Relaxed structures: ScGaAl2N4

Biaxial strain was applied to ScGaAl2N4 in the (010) plane. Positive strain is tensile. Indices refer to the conventional cell of the ordered crystal (Pm). On the hexagonal axes of the simpler crystal in which Sc and Ga aren't told apart, (010) is of the type {11-20}. The atoms and the rest of the lattice relaxed, so that the only stress is the imposed one.

ScGaAl2N4 (Pm), +1.5% biaxial strain in the (010) plane, relaxed in PBEsol:
{"group": "Pm", "cell": {"a": 5.216, "b": 3.186, "c": 5.683, "beta": 90.18}, "sites": [["Al", "1a", 0.9985, 0, 0.9957], ["Al", "1b", 0.9959, 0.5, 0.5047], ["Ga", "1b", 0.4986, 0.5, 0.8328], ["N", "1a", 0.0937, 0, 0.3302], ["N", "1a", 0.6326, 0, 0.9879], ["N", "1b", 0.1164, 0.5, 0.8319], ["N", "1b", 0.6331, 0.5, 0.5176], ["Sc", "1a", 0.5042, 0, 0.3326]]}

ScGaAl2N4 (Pm), +1.5% biaxial strain in the (010) plane, relaxed in r2SCAN:
{"group": "Pm", "cell": {"a": 5.228, "b": 3.188, "c": 5.681, "beta": 90.18}, "sites": [["Al", "1a", 0.9981, 0, 0.9956], ["Al", "1b", 0.9951, 0.5, 0.5049], ["Ga", "1b", 0.4989, 0.5, 0.8326], ["N", "1a", 0.0921, 0, 0.3306], ["N", "1a", 0.6337, 0, 0.9869], ["N", "1b", 0.1165, 0.5, 0.8322], ["N", "1b", 0.6343, 0.5, 0.5181], ["Sc", "1a", 0.5042, 0, 0.3325]]}

ScGaAl2N4 (Pm), +3% biaxial strain in the (010) plane, relaxed in PBEsol:
{"group": "Pm", "cell": {"a": 5.293, "b": 3.159, "c": 5.767, "beta": 90.18}, "sites": [["Al", "1a", 0.9976, 0, 0.996], ["Al", "1b", 0.9945, 0.5, 0.505], ["Ga", "1b", 0.4987, 0.5, 0.8319], ["N", "1a", 0.0946, 0, 0.3292], ["N", "1a", 0.6337, 0, 0.9901], ["N", "1b", 0.1174, 0.5, 0.8304], ["N", "1b", 0.6337, 0.5, 0.5188], ["Sc", "1a", 0.5025, 0, 0.3319]]}

ScGaAl2N4 (Pm), +3% biaxial strain in the (010) plane, relaxed in r2SCAN:
{"group": "Pm", "cell": {"a": 5.306, "b": 3.162, "c": 5.765, "beta": 90.18}, "sites": [["Al", "1a", 0.9973, 0, 0.9958], ["Al", "1b", 0.9938, 0.5, 0.505], ["Ga", "1b", 0.4992, 0.5, 0.8317], ["N", "1a", 0.0928, 0, 0.3297], ["N", "1a", 0.6348, 0, 0.989], ["N", "1b", 0.1174, 0.5, 0.8309], ["N", "1b", 0.635, 0.5, 0.5193], ["Sc", "1a", 0.5026, 0, 0.3319]]}

ScGaAl2N4 (Pm), +4.5% biaxial strain in the (010) plane, relaxed in PBEsol:
{"group": "Pm", "cell": {"a": 5.37, "b": 3.136, "c": 5.851, "beta": 90.18}, "sites": [["Al", "1a", 0.997, 0, 0.996], ["Al", "1b", 0.9934, 0.5, 0.505], ["Ga", "1b", 0.4991, 0.5, 0.8312], ["N", "1a", 0.0953, 0, 0.3287], ["N", "1a", 0.6346, 0, 0.9919], ["N", "1b", 0.1181, 0.5, 0.8293], ["N", "1b", 0.6342, 0.5, 0.5197], ["Sc", "1a", 0.5012, 0, 0.3315]]}

ScGaAl2N4 (Pm), +4.5% biaxial strain in the (010) plane, relaxed in r2SCAN:
{"group": "Pm", "cell": {"a": 5.383, "b": 3.141, "c": 5.849, "beta": 90.18}, "sites": [["Al", "1a", 0.9967, 0, 0.9958], ["Al", "1b", 0.9927, 0.5, 0.5049], ["Ga", "1b", 0.4997, 0.5, 0.831], ["N", "1a", 0.0935, 0, 0.3293], ["N", "1a", 0.6356, 0, 0.9908], ["N", "1b", 0.1179, 0.5, 0.83], ["N", "1b", 0.6354, 0.5, 0.5201], ["Sc", "1a", 0.5013, 0, 0.3315]]}

ScGaAl2N4 (Pm), +4.5% biaxial strain in the (010) plane, other dimensions held, relaxed in PBEsol:
{"group": "Pm", "cell": {"a": 5.37, "b": 3.22, "c": 5.851, "beta": 90.18}, "sites": [["Al", "1a", 0.9973, 0, 0.9954], ["Al", "1b", 0.9939, 0.5, 0.5044], ["Ga", "1b", 0.5, 0.5, 0.8317], ["N", "1a", 0.0949, 0, 0.3303], ["N", "1a", 0.6332, 0, 0.9901], ["N", "1b", 0.1171, 0.5, 0.831], ["N", "1b", 0.6332, 0.5, 0.5175], ["Sc", "1a", 0.5032, 0, 0.3329]]}

ScGaAl2N4 (Pm), +4.5% biaxial strain in the (010) plane, other dimensions held, relaxed in r2SCAN:
{"group": "Pm", "cell": {"a": 5.383, "b": 3.22, "c": 5.849, "beta": 90.18}, "sites": [["Al", "1a", 0.997, 0, 0.9952], ["Al", "1b", 0.9931, 0.5, 0.5045], ["Ga", "1b", 0.5006, 0.5, 0.8315], ["N", "1a", 0.0931, 0, 0.3307], ["N", "1a", 0.6343, 0, 0.989], ["N", "1b", 0.117, 0.5, 0.8314], ["N", "1b", 0.6345, 0.5, 0.5181], ["Sc", "1a", 0.5033, 0, 0.3328]]}
